Relaxed structures: Sc3AsTe

Films of Sc3AsTe with (100) faces were cut to different thicknesses. Each has the bulk's composition, and bare surfaces. Indices refer to the conventional cell of the ordered crystal (P21/m). The in-plane lattice was held at the bulk's, and all atoms relaxed.

Sc3AsTe (P21/m), relaxed in PBEsol:
{"group": "P2_1/m", "cell": {"a": 6.445, "b": 3.939, "c": 8.644, "beta": 95.91}, "sites": [["As", "2e", 0.2595, 0.25, 0.0844], ["Sc", "2e", 0.0156, 0.75, 0.1702], ["Sc", "2e", 0.317, 0.25, 0.4144], ["Sc", "2e", 0.4771, 0.25, 0.8287], ["Te", "2e", 0.2075, 0.75, 0.6485]]}

Sc3AsTe (P21/m), relaxed in r2SCAN+SOC:
{"group": "P2_1/m", "cell": {"a": 6.509, "b": 3.976, "c": 8.8, "beta": 95.82}, "sites": [["As", "2e", 0.2605, 0.25, 0.0816], ["Sc", "2e", 0.0179, 0.75, 0.1682], ["Sc", "2e", 0.3177, 0.25, 0.4156], ["Sc", "2e", 0.478, 0.25, 0.8272], ["Te", "2e", 0.2058, 0.75, 0.6516]]}

The (100) surface of Sc3AsTe (P21/m), 6.4 Å film, relaxed in r2SCAN:
10
Lattice="3.9756 0 0 0 8.7997 0 0 0 19.2108" pbc="T T F"
Sc 2.982 2.069 7.03
Te 2.982 5.324 7.484
As 0.994 0.785 8.288
Sc 0.994 3.523 8.688
Sc 0.994 6.987 9.057
Sc 2.982 1.138 10.154
Sc 2.982 4.602 10.523
As 2.982 7.34 10.923
Te 0.994 2.801 11.727
Sc 0.994 6.055 12.181

The (100) surface of Sc3AsTe (P21/m), 6.4 Å film, relaxed in PBEsol:
10
Lattice="3.9388 0 0 0 8.6437 0 0 0 19.2108" pbc="T T F"
Sc 2.954 2.063 7.085
Te 2.954 5.184 7.474
As 0.985 0.788 8.308
Sc 0.985 3.456 8.748
Sc 0.985 6.857 9.04
Sc 2.954 1.123 10.171
Sc 2.954 4.525 10.463
As 2.954 7.193 10.902
Te 0.985 2.797 11.737
Sc 0.985 5.918 12.126

The (100) surface of Sc3AsTe (P21/m), 6.4 Å film, relaxed in r2SCAN+SOC:
10
Lattice="3.9763 0 0 0 8.7994 0 0 0 19.2108" pbc="T T F"
Sc 2.982 2.067 7.029
Te 2.982 5.325 7.484
As 0.994 0.784 8.288
Sc 0.994 3.522 8.687
Sc 0.994 6.987 9.058
Sc 2.982 1.138 10.153
Sc 2.982 4.602 10.524
As 2.982 7.34 10.923
Te 0.994 2.8 11.727
Sc 0.994 6.057 12.182

The (100) surface of Sc3AsTe (P21/m), 12.8 Å film, relaxed in r2SCAN:
20
Lattice="3.9756 0 0 0 8.7997 0 0 0 25.6213" pbc="T T F"
Sc 2.982 2.286 6.879
Te 2.982 5.356 7.708
As 0.994 0.855 7.952
Sc 0.994 3.554 8.851
Sc 0.994 7.024 9.191
Sc 2.982 1.17 9.764
Sc 2.982 4.699 11.005
As 2.982 7.583 10.986
Te 0.994 2.432 11.62
Sc 0.994 6.754 12.595
Sc 2.982 0.696 13.026
Te 2.982 5.018 14.001
Sc 0.994 2.751 14.616
As 0.994 8.667 14.636
Sc 0.994 6.28 15.858
Sc 2.982 0.426 16.43
Sc 2.982 3.896 16.771
As 2.982 6.595 17.669
Te 0.994 2.094 17.914
Sc 0.994 5.164 18.742

The (100) surface of Sc3AsTe (P21/m), 12.8 Å film, relaxed in PBEsol:
20
Lattice="3.9388 0 0 0 8.6437 0 0 0 25.6213" pbc="T T F"
Sc 2.954 2.279 6.923
Te 2.954 5.251 7.754
As 0.985 0.859 7.982
Sc 0.985 3.489 8.913
Sc 0.985 6.917 9.209
Sc 2.954 1.141 9.785
Sc 2.954 4.613 11.033
As 2.954 7.424 10.992
Te 0.985 2.398 11.628
Sc 0.985 6.633 12.603
Sc 2.954 0.685 13.018
Te 2.954 4.92 13.993
Sc 0.985 2.705 14.588
As 0.985 8.538 14.629
Sc 0.985 6.177 15.836
Sc 2.954 0.401 16.412
Sc 2.954 3.829 16.708
As 2.954 6.459 17.639
Te 0.985 2.067 17.867
Sc 0.985 5.039 18.698

The (100) surface of Sc3AsTe (P21/m), 12.8 Å film, relaxed in r2SCAN+SOC:
20
Lattice="3.9763 0 0 0 8.7994 0 0 0 25.6213" pbc="T T F"
Sc 2.982 2.285 6.879
Te 2.982 5.357 7.706
As 0.994 0.854 7.952
Sc 0.994 3.554 8.849
Sc 0.994 7.024 9.192
Sc 2.982 1.17 9.763
Sc 2.982 4.699 11.005
As 2.982 7.583 10.986
Te 0.994 2.431 11.62
Sc 0.994 6.754 12.595
Sc 2.982 0.696 13.026
Te 2.982 5.018 14.001
Sc 0.994 2.751 14.616
As 0.994 8.667 14.635
Sc 0.994 6.28 15.858
Sc 2.982 0.426 16.429
Sc 2.982 3.896 16.772
As 2.982 6.595 17.669
Te 0.994 2.093 17.915
Sc 0.994 5.165 18.742

The (100) surface of Sc3AsTe (P21/m), 19.2 Å film, relaxed in r2SCAN:
30
Lattice="3.9756 0 0 0 8.7997 0 0 0 32.0317" pbc="T T F"
Sc 2.982 2.267 6.859
Te 2.982 5.36 7.677
As 0.994 0.836 7.945
Sc 0.994 3.546 8.812
Sc 0.994 7.017 9.176
Sc 2.982 1.169 9.75
Sc 2.982 4.693 10.955
As 2.982 7.545 10.977
Te 0.994 2.463 11.615
Sc 0.994 6.652 12.598
Sc 2.982 0.689 12.914
Te 2.982 4.951 14.116
As 0.994 8.627 14.478
Sc 0.994 2.773 14.798
Sc 0.994 6.281 15.875
Sc 2.982 0.494 16.157
Sc 2.982 4.002 17.234
As 2.982 6.948 17.554
Te 0.994 1.825 17.915
Sc 0.994 6.086 19.117
Sc 2.982 0.124 19.434
Te 2.982 4.313 20.417
Sc 0.994 2.083 21.076
As 0.994 8.03 21.055
Sc 0.994 5.606 22.282
Sc 2.982 8.558 22.855
Sc 2.982 3.229 23.22
As 2.982 5.94 24.087
Te 0.994 1.416 24.355
Sc 0.994 4.508 25.173

The (100) surface of Sc3AsTe (P21/m), 19.2 Å film, relaxed in PBEsol:
30
Lattice="3.9388 0 0 0 8.6437 0 0 0 32.0317" pbc="T T F"
Sc 2.954 2.264 6.942
Te 2.954 5.254 7.76
As 0.985 0.843 8.012
Sc 0.985 3.483 8.912
Sc 0.985 6.911 9.232
Sc 2.954 1.141 9.808
Sc 2.954 4.606 11.018
As 2.954 7.384 11.02
Te 0.985 2.432 11.663
Sc 0.985 6.515 12.64
Sc 2.954 0.674 12.927
Te 2.954 4.839 14.157
As 0.985 8.496 14.489
Sc 0.985 2.713 14.8
Sc 0.985 6.182 15.876
Sc 2.954 0.473 16.156
Sc 2.954 3.942 17.232
As 2.954 6.803 17.542
Te 0.985 1.816 17.875
Sc 0.985 5.981 19.104
Sc 2.954 0.14 19.392
Te 2.954 4.223 20.368
Sc 0.985 2.049 21.014
As 0.985 7.915 21.012
Sc 0.985 5.514 22.223
Sc 2.954 8.388 22.8
Sc 2.954 3.172 23.119
As 2.954 5.812 24.02
Te 0.985 1.401 24.272
Sc 0.985 4.392 25.09

The (100) surface of Sc3AsTe (P21/m), 19.2 Å film, relaxed in r2SCAN+SOC:
30
Lattice="3.9763 0 0 0 8.7994 0 0 0 32.0317" pbc="T T F"
Sc 2.982 2.262 6.858
Te 2.982 5.358 7.674
As 0.994 0.833 7.945
Sc 0.994 3.545 8.809
Sc 0.994 7.014 9.176
Sc 2.982 1.168 9.749
Sc 2.982 4.692 10.954
As 2.982 7.544 10.976
Te 0.994 2.461 11.614
Sc 0.994 6.65 12.597
Sc 2.982 0.688 12.914
Te 2.982 4.951 14.116
As 0.994 8.625 14.477
Sc 0.994 2.772 14.797
Sc 0.994 6.28 15.876
Sc 2.982 0.495 16.156
Sc 2.982 4.003 17.235
As 2.982 6.949 17.555
Te 0.994 1.824 17.915
Sc 0.994 6.087 19.118
Sc 2.982 0.125 19.435
Te 2.982 4.314 20.418
Sc 0.994 2.083 21.078
As 0.994 8.031 21.056
Sc 0.994 5.607 22.283
Sc 2.982 8.56 22.855
Sc 2.982 3.23 23.222
As 2.982 5.942 24.087
Te 0.994 1.417 24.357
Sc 0.994 4.513 25.174
